Relaxed structures: Sc12In3Sn

In Sc12In3Sn, one In atom in 6 (site 1 of 2) was replaced by Mg or Cd. All runs used one cell of 32 atoms, in which the atoms and the lattice relaxed.

Sc12In3Sn (P4/mmm), relaxed in r2SCAN+SOC:
{"group": "P4/mmm", "cell": {"a": 4.521, "c": 18.075}, "sites": [["In", "1c", 0.5, 0.5, 0], ["In", "2h", 0.5, 0.5, 0.2501], ["Sc", "1a", 0, 0, 0], ["Sc", "1b", 0, 0, 0.5], ["Sc", "2g", 0, 0, 0.2507], ["Sc", "4i", 0, 0.5, 0.1254], ["Sc", "4i", 0, 0.5, 0.376], ["Sn", "1d", 0.5, 0.5, 0.5]]}

Sc12In3Sn (P4/mmm), relaxed in HSE12s:
{"group": "P4/mmm", "cell": {"a": 4.552, "c": 18.185}, "sites": [["In", "1c", 0.5, 0.5, 0], ["In", "2h", 0.5, 0.5, 0.2503], ["Sc", "1a", 0, 0, 0], ["Sc", "1b", 0, 0, 0.5], ["Sc", "2g", 0, 0, 0.2508], ["Sc", "4i", 0, 0.5, 0.1253], ["Sc", "4i", 0, 0.5, 0.3761], ["Sn", "1d", 0.5, 0.5, 0.5]]}

Mg substituting for In (site 1 of 2) in Sc12In3Sn (P4/mmm), 1 in 6, relaxed in r2SCAN:
{"group": "I4/mmm", "cell": {"a": 6.408, "c": 36.188}, "sites": [["In", "2a", 0, 0, 0], ["In", "4e", 0, 0, 0.1254], ["In", "4e", 0, 0, 0.3748], ["Mg", "2b", 0, 0, 0.5], ["Sc", "4c", 0, 0.5, 0], ["Sc", "4d", 0, 0.5, 0.25], ["Sc", "8g", 0, 0.5, 0.1259], ["Sc", "16m", 0.25, 0.25, 0.1883], ["Sc", "16m", 0.25, 0.25, 0.0633], ["Sn", "4e", 0, 0, 0.25]]}

Mg substituting for In (site 1 of 2) in Sc12In3Sn (P4/mmm), 1 in 6, relaxed in PBEsol:
{"group": "I4/mmm", "cell": {"a": 6.317, "c": 35.685}, "sites": [["In", "2a", 0, 0, 0], ["In", "4e", 0, 0, 0.1254], ["In", "4e", 0, 0, 0.3748], ["Mg", "2b", 0, 0, 0.5], ["Sc", "4c", 0, 0.5, 0], ["Sc", "4d", 0, 0.5, 0.25], ["Sc", "8g", 0, 0.5, 0.1259], ["Sc", "16m", 0.2495, 0.2495, 0.0634], ["Sc", "16m", 0.2499, 0.2499, 0.1884], ["Sn", "4e", 0, 0, 0.25]]}

Mg substituting for In (site 1 of 2) in Sc12In3Sn (P4/mmm), 1 in 6, relaxed in r2SCAN+SOC:
{"group": "I4/mmm", "cell": {"a": 6.407, "c": 36.183}, "sites": [["In", "2a", 0, 0, 0], ["In", "4e", 0, 0, 0.1254], ["In", "4e", 0, 0, 0.3748], ["Mg", "2b", 0, 0, 0.5], ["Sc", "4c", 0, 0.5, 0], ["Sc", "4d", 0, 0.5, 0.25], ["Sc", "8g", 0, 0.5, 0.1259], ["Sc", "16m", 0.2499, 0.2499, 0.1883], ["Sc", "16m", 0.25, 0.25, 0.0634], ["Sn", "4e", 0, 0, 0.25]]}

Mg substituting for In (site 1 of 2) in Sc12In3Sn (P4/mmm), 1 in 6, relaxed in HSE06:
{"group": "I4/mmm", "cell": {"a": 6.437, "c": 36.221}, "sites": [["In", "2a", 0, 0, 0], ["In", "4e", 0, 0, 0.1255], ["In", "4e", 0, 0, 0.3747], ["Mg", "2b", 0, 0, 0.5], ["Sc", "4c", 0, 0.5, 0], ["Sc", "4d", 0, 0.5, 0.25], ["Sc", "8g", 0, 0.5, 0.1262], ["Sc", "16m", 0.2497, 0.2497, 0.4367], ["Sc", "16m", 0.2498, 0.2498, 0.1886], ["Sn", "4e", 0, 0, 0.2499]]}

Cd substituting for In (site 1 of 2) in Sc12In3Sn (P4/mmm), 1 in 6, relaxed in r2SCAN:
{"group": "I4/mmm", "cell": {"a": 6.395, "c": 36.116}, "sites": [["Cd", "2b", 0, 0, 0.5], ["In", "2a", 0, 0, 0], ["In", "4e", 0, 0, 0.1248], ["In", "4e", 0, 0, 0.3752], ["Sc", "4c", 0, 0.5, 0], ["Sc", "4d", 0, 0.5, 0.25], ["Sc", "8g", 0, 0.5, 0.1253], ["Sc", "16m", 0.2499, 0.2499, 0.4374], ["Sc", "16m", 0.2499, 0.2499, 0.188], ["Sn", "4e", 0, 0, 0.25]]}

Cd substituting for In (site 1 of 2) in Sc12In3Sn (P4/mmm), 1 in 6, relaxed in PBEsol:
{"group": "I4/mmm", "cell": {"a": 6.303, "c": 35.606}, "sites": [["Cd", "2b", 0, 0, 0.5], ["In", "2a", 0, 0, 0], ["In", "4e", 0, 0, 0.1248], ["In", "4e", 0, 0, 0.3752], ["Sc", "4c", 0, 0.5, 0], ["Sc", "4d", 0, 0.5, 0.25], ["Sc", "8g", 0, 0.5, 0.1253], ["Sc", "16m", 0.2499, 0.2499, 0.1881], ["Sc", "16m", 0.25, 0.25, 0.4374], ["Sn", "4e", 0, 0, 0.25]]}

Cd substituting for In (site 1 of 2) in Sc12In3Sn (P4/mmm), 1 in 6, relaxed in r2SCAN+SOC:
{"group": "I4/mmm", "cell": {"a": 6.393, "c": 36.109}, "sites": [["Cd", "2b", 0, 0, 0.5], ["In", "2a", 0, 0, 0], ["In", "4e", 0, 0, 0.1248], ["In", "4e", 0, 0, 0.3752], ["Sc", "4c", 0, 0.5, 0], ["Sc", "4d", 0, 0.5, 0.25], ["Sc", "8g", 0, 0.5, 0.1253], ["Sc", "16m", 0.2498, 0.2498, 0.4374], ["Sc", "16m", 0.2499, 0.2499, 0.188], ["Sn", "4e", 0, 0, 0.25]]}

Cd substituting for In (site 1 of 2) in Sc12In3Sn (P4/mmm), 1 in 6, relaxed in HSE06:
{"group": "I4/mmm", "cell": {"a": 6.424, "c": 36.185}, "sites": [["Cd", "2b", 0, 0, 0.5], ["In", "2a", 0, 0, 0], ["In", "4e", 0, 0, 0.1249], ["In", "4e", 0, 0, 0.3751], ["Sc", "4c", 0, 0.5, 0], ["Sc", "4d", 0, 0.5, 0.25], ["Sc", "8g", 0, 0.5, 0.1255], ["Sc", "16m", 0.25, 0.25, 0.4374], ["Sc", "16m", 0.25, 0.25, 0.3117], ["Sn", "4e", 0, 0, 0.25]]}

Cd substituting for In (site 1 of 2) in Sc12In3Sn (P4/mmm), 1 in 6, relaxed in HSE12s:
{"group": "I4/mmm", "cell": {"a": 6.437, "c": 36.334}, "sites": [["Cd", "2b", 0, 0, 0.5], ["In", "2a", 0, 0, 0], ["In", "4e", 0, 0, 0.125], ["In", "4e", 0, 0, 0.375], ["Sc", "4c", 0, 0.5, 0], ["Sc", "4d", 0, 0.5, 0.25], ["Sc", "8g", 0, 0.5, 0.1255], ["Sc", "16m", 0.2499, 0.2499, 0.4374], ["Sc", "16m", 0.25, 0.25, 0.3119], ["Sn", "4e", 0, 0, 0.25]]}
